Relaxed structures: Nb2Ru

One point defect at a time was put into Nb2Ru: Nb vacancy (next to 2 Nb and 6 Ru); Nb vacancy (next to 3 Nb and 5 Ru). The perfect cell has 54 atoms. Its lattice was held, and the atoms relaxed.

Nb2Ru (P-3m1), relaxed in r2SCAN+SOC:
{"group": "P-3m1", "cell": {"a": 4.527, "c": 5.531}, "sites": [["Nb", "1a", 0, 0, 0], ["Nb", "1b", 0, 0, 0.5], ["Nb", "2d", "1/3", "2/3", 0.1675], ["Ru", "2d", "1/3", "2/3", 0.6632]]}

A neutral Nb vacancy (next to 2 Nb and 6 Ru) in Nb2Ru (P-3m1), 54-atom cell, relaxed in r2SCAN:
{"group": "R-3m", "cell": {"a": 13.581, "c": 16.592}, "sites": [["Nb", "3a", 0, 0, 0], ["Nb", "6c", 0, 0, 0.1663], ["Nb", "6c", 0, 0, 0.3335], ["Nb", "18f", 0, 0.3331, 0], ["Nb", "18g", 0, 0.3326, 0.5], ["Nb", "18h", 0.1082, 0.2164, 0.6074], ["Nb", "18h", 0.1089, 0.5545, 0.6118], ["Nb", "18h", 0.1109, 0.2219, 0.2776], ["Ru", "18h", 0.1097, 0.5549, 0.1112], ["Ru", "18h", 0.1107, 0.5554, 0.4455], ["Ru", "18h", 0.111, 0.222, 0.1121]]}

A neutral Nb vacancy (next to 2 Nb and 6 Ru) in Nb2Ru (P-3m1), 54-atom cell, relaxed in PBEsol:
{"group": "R-3m", "cell": {"a": 13.488, "c": 16.454}, "sites": [["Nb", "3a", 0, 0, 0], ["Nb", "6c", 0, 0, 0.1665], ["Nb", "6c", 0, 0, 0.3341], ["Nb", "18f", 0, 0.3332, 0], ["Nb", "18g", 0, 0.3324, 0.5], ["Nb", "18h", 0.1084, 0.2168, 0.6079], ["Nb", "18h", 0.1092, 0.5546, 0.6118], ["Nb", "18h", 0.1109, 0.2218, 0.2777], ["Ru", "18h", 0.1104, 0.5552, 0.1114], ["Ru", "18h", 0.1107, 0.5553, 0.4453], ["Ru", "18h", 0.111, 0.222, 0.1119]]}

A neutral Nb vacancy (next to 2 Nb and 6 Ru) in Nb2Ru (P-3m1), 54-atom cell, relaxed in r2SCAN+SOC:
{"group": "R-3m", "cell": {"a": 13.582, "c": 16.594}, "sites": [["Nb", "3a", 0, 0, 0], ["Nb", "6c", 0, 0, 0.1663], ["Nb", "6c", 0, 0, 0.3336], ["Nb", "18f", 0, 0.3331, 0], ["Nb", "18g", 0, 0.3326, 0.5], ["Nb", "18h", 0.1082, 0.2165, 0.6074], ["Nb", "18h", 0.109, 0.5545, 0.6118], ["Nb", "18h", 0.1109, 0.2219, 0.2776], ["Ru", "18h", 0.1097, 0.5549, 0.1112], ["Ru", "18h", 0.1107, 0.5554, 0.4455], ["Ru", "18h", 0.111, 0.222, 0.1121]]}

A neutral Nb vacancy (next to 3 Nb and 5 Ru) in Nb2Ru (P-3m1), 54-atom cell, relaxed in r2SCAN:
{"group": "R3m", "cell": {"a": 13.581, "c": 16.592}, "sites": [["Nb", "3a", 0, 0, 0.3865], ["Nb", "3a", 0, 0, 0.7224], ["Nb", "9b", 0.1094, 0.2188, 0.1664], ["Nb", "9b", 0.1106, 0.5553, 0.1667], ["Nb", "9b", 0.1109, 0.2218, 0.8341], ["Nb", "9b", 0.2162, 0.1081, 0.9453], ["Nb", "9b", 0.2174, 0.1087, 0.1102], ["Nb", "9b", 0.2212, 0.4423, 0.944], ["Nb", "9b", 0.2216, 0.4433, 0.2776], ["Nb", "9b", 0.2221, 0.4442, 0.1114], ["Nb", "9b", 0.2222, 0.1111, 0.7776], ["Nb", "18c", 0.003, 0.335, 0.7227], ["Ru", "3a", 0, 0, 0.2268], ["Ru", "3a", 0, 0, 0.557], ["Ru", "3a", 0, 0, 0.8894], ["Ru", "9b", 0.1085, 0.5543, 0.6647], ["Ru", "9b", 0.1101, 0.555, 0.9994], ["Ru", "9b", 0.1105, 0.5552, 0.3321], ["Ru", "18c", 0.0001, 0.3336, 0.2229]]}

A neutral Nb vacancy (next to 3 Nb and 5 Ru) in Nb2Ru (P-3m1), 54-atom cell, relaxed in PBEsol:
{"group": "R3m", "cell": {"a": 13.488, "c": 16.454}, "sites": [["Nb", "3a", 0, 0, 0.0532], ["Nb", "3a", 0, 0, 0.3893], ["Nb", "9b", 0.1093, 0.2186, 0.8328], ["Nb", "9b", 0.1108, 0.5554, 0.8332], ["Nb", "9b", 0.1108, 0.2217, 0.5008], ["Nb", "9b", 0.2166, 0.1083, 0.6121], ["Nb", "9b", 0.2175, 0.1087, 0.7768], ["Nb", "9b", 0.2211, 0.4423, 0.6106], ["Nb", "9b", 0.2217, 0.4434, 0.9442], ["Nb", "9b", 0.2221, 0.4442, 0.778], ["Nb", "9b", 0.2222, 0.1111, 0.4444], ["Nb", "18c", 0.0029, 0.3348, 0.3895], ["Ru", "3a", 0, 0, 0.2234], ["Ru", "3a", 0, 0, 0.5566], ["Ru", "3a", 0, 0, 0.8926], ["Ru", "9b", 0.1094, 0.5547, 0.3318], ["Ru", "9b", 0.1102, 0.5551, 0.6662], ["Ru", "9b", 0.1107, 0.5553, 0.9989], ["Ru", "18c", 0.0002, 0.3331, 0.2228]]}

A neutral Nb vacancy (next to 3 Nb and 5 Ru) in Nb2Ru (P-3m1), 54-atom cell, relaxed in r2SCAN+SOC:
{"group": "R3m", "cell": {"a": 13.582, "c": 16.594}, "sites": [["Nb", "3a", 0, 0, 0.0531], ["Nb", "3a", 0, 0, 0.3891], ["Nb", "9b", 0.1095, 0.2189, 0.8331], ["Nb", "9b", 0.1106, 0.5553, 0.8334], ["Nb", "9b", 0.1109, 0.2218, 0.5008], ["Nb", "9b", 0.2162, 0.1081, 0.6119], ["Nb", "9b", 0.2172, 0.1086, 0.7768], ["Nb", "9b", 0.2212, 0.4424, 0.6106], ["Nb", "9b", 0.2217, 0.4433, 0.9442], ["Nb", "9b", 0.2221, 0.4443, 0.7781], ["Nb", "9b", 0.2222, 0.1111, 0.4443], ["Nb", "18c", 0.003, 0.335, 0.3894], ["Ru", "3a", 0, 0, 0.2237], ["Ru", "3a", 0, 0, 0.556], ["Ru", "3a", 0, 0, 0.8935], ["Ru", "9b", 0.1085, 0.5542, 0.3314], ["Ru", "9b", 0.1101, 0.555, 0.6661], ["Ru", "9b", 0.1104, 0.5552, 0.9988], ["Ru", "18c", 0.0001, 0.3336, 0.8895]]}
